Computed properties of NiHgO4 (Amm2)

NiHgO4 was derived from NiCdO4 (Amm2; itself made from CuO2 by substitution) by replacing Cd by Hg.

Method
The geometry is from rev-vdW-DF2 (VASP, 520 eV cutoff) under symmetry constraints.

Computing times, on virtual CPUs of a shared server
Method | k-points | One run
rev-vdW-DF2 (VASP) | 11×14×14 | 3.9 min on 16 CPUs
One run is the wall time to compute the 6-atom cell from scratch, at fixed geometry with those k-points, plus any analysis of its bands, orbitals and charges, which differs between methods.

A machine-learned potential finds that this structure, once disturbed, distorts and gains at least 257 meV per atom. The density of states is a broadened average over interpolated bands, and can be 20% or more from the value at the Fermi level itself. rev-vdW-DF2 often misses the gap of magnetic compounds like this one. The spins were started parallel, and another order may lie lower.

Structure
The crystal is orthorhombic (Amm2). Its primitive cell in JSON:
{"lattice_angstrom": [[3.7111, 0.0, 0.0], [0.0, 1.4981, 5.9716], [0.0, -1.4981, 5.9716]], "species": ["O", "O", "O", "O", "Ni", "Hg"], "fractional": [[0.0, 0.5489, 0.5489], [0.5, 0.5019, 0.5019], [0.0, 0.7523, 0.7523], [0.5, 0.1864, 0.1864], [0.0, 0.1518, 0.1518], [0.5, 0.8588, 0.8588]]}

Properties
Method | Formation energy (eV/atom) | Spin moment per atom (μB) | Volume per atom (Å³) | Density of states at E_F (states/eV per atom)
rev-vdW-DF2 | −0.175 | 0.04 | 11.07 | 0.51

It has no band gap in rev-vdW-DF2, and the states at the Fermi level are mainly O p and Ni d. Local-orbital LDA in the program SIESTA disagrees on the formation energy, giving −0.471 eV/atom.